Relaxed structures: Si7C2Ge5

The amount of Ga in Si7C2Ge5 was varied, by putting it in place of one Si atom (site 2 of 4) in cells of 56 and 14 atoms. In each cell the atoms and the lattice relaxed.

Ga substituting for Si (site 2 of 4) in Si7C2Ge5 (C2), 3.57% Ga, relaxed in r2SCAN:
56
Lattice="-1.2031 5.2426 8.0879 -1.2095 -5.2232 8.0745 11.5611 0.007 -0.0716" pbc="T T T"
Si 2.098 -0.132 1.262
C 0.534 0.926 1.628
Si 10.607 -0.191 2.098
Ge 2.902 -1.677 2.88
Ge 8.695 0.958 2.85
Ga 6.856 -0.571 3.079
Si 1.085 2.042 3.147
Ge 10.945 -1.68 3.964
Ge 5.166 0.95 4.051
Si 3.495 -0.57 4.908
Si 9.29 2.066 4.861
Ge 7.469 -1.67 5.164
Ge 1.679 0.939 5.173
Si 5.54 -2.822 5.881
Si -0.258 -0.209 5.906
Si 5.507 2.427 5.878
C 4.059 -1.689 6.421
C 9.841 0.947 6.383
C 4.039 3.563 6.415
Si 2.491 -2.74 6.798
Si 8.278 -0.12 6.752
Si 2.485 2.489 6.789
Ge 6.289 0.924 7.536
Ge 6.275 -4.311 7.558
Ge 0.491 -1.685 7.582
Ge 0.505 3.551 7.603
Si 4.577 -0.687 8.044
Si 10.351 1.944 8.016
Si 4.568 4.526 8.042
Si -1.207 -3.309 8.074
Ge 2.881 -4.301 8.546
Ge 8.656 -1.67 8.507
Ge 2.853 0.915 8.533
Ge 8.643 3.563 8.515
Si 6.671 -2.736 9.296
Si 0.864 -0.129 9.332
Si 6.641 2.492 9.279
C 5.055 3.487 9.588
C 5.099 -1.682 9.678
C -0.691 0.943 9.719
Si 3.629 -2.82 10.221
Si 9.396 -0.189 10.19
Si 3.614 2.397 10.193
Ge 7.456 0.964 10.915
Ge 1.687 -1.665 10.954
Si 5.656 -0.562 11.193
Si -0.126 2.064 11.236
Ge -1.796 -1.667 12.13
Ge 3.976 0.945 12.085
Si 2.288 -0.554 12.972
Si 8.061 2.059 12.954
Ge 6.253 -1.663 13.217
Ge 0.484 0.962 13.259
Si -1.443 -0.198 13.999
C 8.638 0.939 14.463
Si 7.064 -0.112 14.832

Ga substituting for Si (site 2 of 4) in Si7C2Ge5 (C2), 3.57% Ga, relaxed in PBEsol:
56
Lattice="-1.207 5.2405 8.0685 -1.2128 -5.2227 8.0563 11.5259 0.0063 -0.0817" pbc="T T T"
Si 2.089 -0.119 1.265
C 0.522 0.927 1.617
Si 10.573 -0.19 2.077
Ge 8.663 0.961 2.846
Ge 2.891 -1.676 2.874
Ga 6.825 -0.581 3.048
Si 1.073 2.034 3.123
Ge 10.903 -1.681 3.945
Ge 5.152 0.951 4.034
Si 9.236 -3.192 4.865
Si 3.489 -0.575 4.904
Si 9.265 2.061 4.86
Ge 7.443 -1.667 5.132
Ge 1.669 0.936 5.151
Si 5.519 -2.824 5.873
Si -0.266 -0.209 5.901
Si 5.483 2.425 5.869
C 4.05 -1.687 6.404
C 9.815 0.951 6.366
C 4.027 3.565 6.397
Si 8.253 -0.11 6.717
Si 2.481 -2.728 6.768
Si 2.475 2.498 6.759
Ge 6.265 0.916 7.525
Ge 6.248 -4.314 7.555
Ge 0.482 -1.691 7.577
Ge 0.498 3.543 7.599
Si 4.557 -0.699 8.019
Si 10.311 1.933 7.989
Si 4.545 4.514 8.016
Si -1.211 -3.32 8.057
Ge 2.865 -4.303 8.505
Ge 8.623 -1.673 8.462
Ge 2.835 0.906 8.49
Ge 8.607 3.557 8.473
Si 6.642 -2.722 9.28
Si 0.848 -0.118 9.315
Si 6.61 2.497 9.26
C 5.067 -1.679 9.644
C 5.022 3.481 9.554
C -0.706 0.946 9.69
Si 9.361 -0.191 10.148
Si 3.61 -2.82 10.184
Si 3.591 2.389 10.156
Ge 1.671 -1.664 10.926
Ge 7.425 0.962 10.89
Si 5.624 -0.569 11.148
Si -0.144 2.059 11.194
Ge -1.799 -1.667 12.103
Ge 3.955 0.945 12.053
Si 2.274 -0.56 12.947
Ge 6.222 -1.663 13.177
Ge 0.468 0.962 13.219
Si -1.453 -0.199 13.978
C 8.606 0.938 14.428
Si 7.029 -0.101 14.782
